Relaxed structures: Ti2PdAuGa4

In Ti2PdAuGa4, every Au atom was replaced by Ni, Cu or Ag. Each began in the structure of Ti2PdAuGa4, and the atoms and the lattice relaxed within its symmetry.

Ti2PdNiGa4 (Amm2), relaxed in PBEsol (VASP):
{"group": "Amm2", "cell": {"a": 6.139, "b": 4.025, "c": 9.511}, "sites": [["Ga", "4c", 0.2163, 0, 0.7097], ["Ga", "4c", 0.2999, 0, 0.453], ["Ni", "2b", 0.5, 0, 0.8816], ["Pd", "2a", 0, 0, 0.2819], ["Ti", "2a", 0, 0, 0.0015], ["Ti", "2b", 0.5, 0, 0.1535]]}

Ti2PdCuGa4 (Amm2), relaxed in PBEsol (VASP):
{"group": "Amm2", "cell": {"a": 6.174, "b": 3.996, "c": 9.708}, "sites": [["Cu", "2b", 0.5, 0, 0.8798], ["Ga", "4c", 0.2125, 0, 0.7038], ["Ga", "4c", 0.2969, 0, 0.4549], ["Pd", "2a", 0, 0, 0.2837], ["Ti", "2a", 0, 0, 0.0035], ["Ti", "2b", 0.5, 0, 0.1596]]}

Ti2PdAgGa4 (Amm2), unstable to distortion according to a learned potential, relaxed in PBEsol (VASP):
{"group": "Amm2", "cell": {"a": 6.188, "b": 4.029, "c": 10.15}, "sites": [["Ag", "2b", 0.5, 0, 0.8735], ["Ga", "4c", 0.2051, 0, 0.6976], ["Ga", "4c", 0.2865, 0, 0.4613], ["Pd", "2a", 0, 0, 0.2872], ["Ti", "2a", 0, 0, 0.0119], ["Ti", "2b", 0.5, 0, 0.1534]]}

Ti2PdCuGa4 (Amm2), held on the lattice of Ti2PdAuGa4, relaxed in r2SCAN (VASP):
{"group": "Amm2", "cell": {"a": 6.412, "b": 3.937, "c": 10.224}, "sites": [["Cu", "2b", 0.5, 0, 0.8691], ["Ga", "4c", 0.2094, 0, 0.7001], ["Ga", "4c", 0.2983, 0, 0.4569], ["Pd", "2a", 0, 0, 0.2942], ["Ti", "2a", 0, 0, 0.0153], ["Ti", "2b", 0.5, 0, 0.1511]]}

Ti2PdCuGa4 (Amm2), held on the lattice of Ti2PdAuGa4, relaxed in PBEsol (VASP):
{"group": "Amm2", "cell": {"a": 6.257, "b": 4.047, "c": 10.015}, "sites": [["Cu", "2b", 0.5, 0, 0.8799], ["Ga", "4c", 0.2129, 0, 0.7034], ["Ga", "4c", 0.2949, 0, 0.4548], ["Pd", "2a", 0, 0, 0.2837], ["Ti", "2a", 0, 0, 0.0065], ["Ti", "2b", 0.5, 0, 0.1574]]}
